Relaxed structures: MoGeSi

Films of MoGeSi with (110) faces were cut to different thicknesses. Each has the bulk's composition, and bare surfaces. The in-plane lattice was held at the bulk's, and all atoms relaxed.

MoGeSi (P4/mmm), relaxed in r2SCAN (VASP):
{"group": "P4/mmm", "cell": {"a": 3.262, "c": 8.011}, "sites": [["Ge", "2h", 0.5, 0.5, 0.1667], ["Mo", "1a", 0, 0, 0], ["Mo", "1d", 0.5, 0.5, 0.5], ["Si", "2g", 0, 0, 0.3407]]}

The (110) surface of MoGeSi (P4/mmm), 4.6 Å film, relaxed in r2SCAN (VASP):
12
Lattice="8.0115 0 0 0 4.6128 0 0 0 15.295" pbc="T T F"
Ge 1.367 0 6.235
Ge 6.644 0 6.235
Mo 4.006 0 6.507
Si 2.732 2.306 6.652
Si 5.28 2.306 6.652
Mo 0 2.306 6.831
Mo 0 0 8.464
Si 2.732 0 8.643
Si 5.28 0 8.643
Mo 4.006 2.306 8.788
Ge 1.367 2.306 9.06
Ge 6.644 2.306 9.06

The (110) surface of MoGeSi (P4/mmm), 4.6 Å film, relaxed in PBEsol (GPAW):
12
Lattice="8.0133 0 0 0 4.5899 0 0 0 15.295" pbc="T T F"
Ge 1.384 0 6.232
Ge 6.629 0 6.232
Mo 4.007 0 6.523
Si 2.725 2.295 6.632
Si 5.289 2.295 6.632
Mo 0 2.295 6.85
Mo 0 0 8.445
Si 2.725 0 8.663
Si 5.289 0 8.663
Mo 4.007 2.295 8.772
Ge 1.384 2.295 9.063
Ge 6.629 2.295 9.063

The (110) surface of MoGeSi (P4/mmm), 6.9 Å film, relaxed in r2SCAN (VASP):
18
Lattice="8.0115 0 0 0 4.6128 0 0 0 17.59" pbc="T T F"
Ge 1.323 0 6.418
Ge 6.689 0 6.418
Si 2.76 2.306 6.516
Si 5.252 2.306 6.516
Mo 4.006 0 6.645
Mo 0 2.306 6.594
Mo 0 0 8.795
Si 2.725 0 8.795
Si 5.287 0 8.795
Ge 1.34 2.306 8.795
Mo 4.006 2.306 8.795
Ge 6.671 2.306 8.795
Mo 4.006 0 10.945
Mo 0 2.306 10.996
Si 2.76 2.306 11.074
Si 5.252 2.306 11.074
Ge 1.323 0 11.172
Ge 6.689 0 11.172

The (110) surface of MoGeSi (P4/mmm), 6.9 Å film, relaxed in PBEsol (GPAW):
18
Lattice="8.0133 0 0 0 4.5899 0 0 0 17.59" pbc="T T F"
Ge 1.329 0 6.431
Ge 6.684 0 6.431
Si 2.75 2.295 6.518
Si 5.263 2.295 6.518
Mo 0 2.295 6.612
Mo 4.007 0 6.655
Mo 0 0 8.795
Si 2.719 0 8.795
Si 5.294 0 8.795
Ge 1.343 2.295 8.795
Mo 4.007 2.295 8.795
Ge 6.67 2.295 8.795
Mo 4.007 0 10.935
Mo 0 2.295 10.978
Si 2.75 2.295 11.072
Si 5.263 2.295 11.072
Ge 1.329 0 11.159
Ge 6.684 0 11.159

The (110) surface of MoGeSi (P4/mmm), 9.2 Å film, relaxed in r2SCAN (VASP):
24
Lattice="8.0115 0 0 0 4.6128 0 0 0 19.8851" pbc="T T F"
Ge 1.321 0 6.382
Ge 6.69 0 6.382
Si 2.77 2.306 6.541
Si 5.242 2.306 6.541
Mo 4.006 0 6.634
Mo 0 2.306 6.558
Mo 0 0 8.764
Si 2.717 0 8.765
Si 5.295 0 8.765
Ge 1.339 2.306 8.772
Mo 4.006 2.306 8.845
Ge 6.672 2.306 8.772
Mo 4.006 0 11.04
Ge 1.339 0 11.113
Ge 6.672 0 11.113
Mo 0 2.306 11.121
Si 2.717 2.306 11.12
Si 5.295 2.306 11.12
Mo 0 0 13.327
Si 2.77 0 13.344
Si 5.242 0 13.344
Mo 4.006 2.306 13.251
Ge 1.321 2.306 13.503
Ge 6.69 2.306 13.503

The (110) surface of MoGeSi (P4/mmm), 9.2 Å film, relaxed in PBEsol (GPAW):
24
Lattice="8.0133 0 0 0 4.5899 0 0 0 19.8851" pbc="T T F"
Ge 1.323 0 6.396
Ge 6.69 0 6.396
Si 2.764 2.295 6.542
Si 5.249 2.295 6.542
Mo 4.007 0 6.647
Mo 0 2.295 6.586
Mo 0 0 8.775
Si 2.713 0 8.77
Si 5.301 0 8.77
Ge 1.342 2.295 8.782
Ge 6.671 2.295 8.782
Mo 4.007 2.295 8.851
Mo 4.007 0 11.034
Ge 1.342 0 11.103
Ge 6.671 0 11.103
Mo 0 2.295 11.111
Si 2.713 2.295 11.115
Si 5.301 2.295 11.115
Mo 4.007 2.295 13.238
Mo 0 0 13.299
Si 2.764 0 13.343
Si 5.249 0 13.343
Ge 1.323 2.295 13.489
Ge 6.69 2.295 13.489
